Relaxed structures from a DFT study of H on O's site in MgO (Fm-3m)

They can include metastable forms and reference structures, such as a clean host or a free molecule. Learned potentials proposed many of the starting structures, and made any amorphous part.

A periodic cell (HMg39O38, net moment 1 μB), relaxed in DD-RSH-CAM:
78
Lattice="-6.306 4.204 6.306 -6.306 -6.306 4.204 6.306 4.204 6.306" pbc="T T T"
O -2.103 -2.105 2.108
Mg -2.112 -0.007 2.105
O 0.012 0.018 2.103
Mg -4.203 -4.21 4.097
Mg -6.303 -6.302 4.205
O -4.203 -2.125 4.226
Mg -2.101 -2.099 4.207
Mg -4.203 0.012 4.197
O -2.101 0.005 4.205
Mg 0.001 0.003 4.198
O -4.203 2.107 4.201
Mg -2.111 2.107 4.208
O 0.023 2.105 4.179
Mg 2.104 2.113 4.308
Mg -6.411 -4.204 6.303
H -4.203 -4.202 6.305
O -6.292 -2.119 6.303
O -2.112 -2.116 6.303
Mg -4.201 -1.983 6.313
Mg -6.313 0.012 6.303
O -4.203 0.026 6.304
Mg -2.092 0.013 6.303
O 0.003 0.008 6.297
O -6.311 2.108 6.304
Mg -4.203 2.1 6.297
O -2.094 2.109 6.303
Mg -0.004 2.108 6.314
O 2.103 2.108 6.325
O -0.002 4.205 6.307
O 4.207 4.205 6.308
O -8.404 -2.098 8.403
Mg -6.302 -2.101 8.405
O -4.204 -2.111 8.402
Mg -2.103 -2.101 8.405
Mg -8.402 -0.001 8.397
O -6.312 -0.002 8.407
Mg -4.203 0.007 8.415
O -2.095 -0.002 8.407
Mg -0.005 -0.001 8.396
Mg -6.313 2.093 8.408
O -4.202 2.081 8.407
Mg -2.092 2.094 8.408
O 0.003 2.1 8.413
Mg 2.103 2.107 8.407
Mg -4.204 4.089 8.398
O -2.114 4.225 8.408
Mg 0.012 4.198 8.411
O 2.103 4.199 8.414
O -10.509 -2.088 10.513
Mg -8.41 -2.098 10.51
Mg -4.203 -2.089 10.523
O -8.428 0.002 10.532
Mg -6.294 0 10.502
O -4.203 0 10.51
Mg -2.111 -0.001 10.501
O 0.022 0.003 10.53
O -6.304 2.102 10.506
Mg -4.202 2.095 10.514
O -2.101 2.103 10.506
Mg 0.002 2.104 10.512
O -4.202 4.232 10.485
Mg -2.101 4.206 10.504
O 0.002 4.208 10.51
O -2.122 6.307 10.487
Mg 0.012 6.311 10.515
Mg -8.301 0.004 12.611
O -6.286 0.002 12.611
Mg -4.203 0.002 12.611
O -2.121 0.002 12.61
Mg -6.294 2.113 12.606
O -4.203 2.112 12.603
Mg -2.111 2.112 12.606
Mg -4.203 4.204 12.61
O -2.102 4.21 12.604
Mg -2.095 6.312 12.621
O -6.307 2.105 14.71
Mg -4.203 2.095 14.698
O -4.203 4.203 14.692
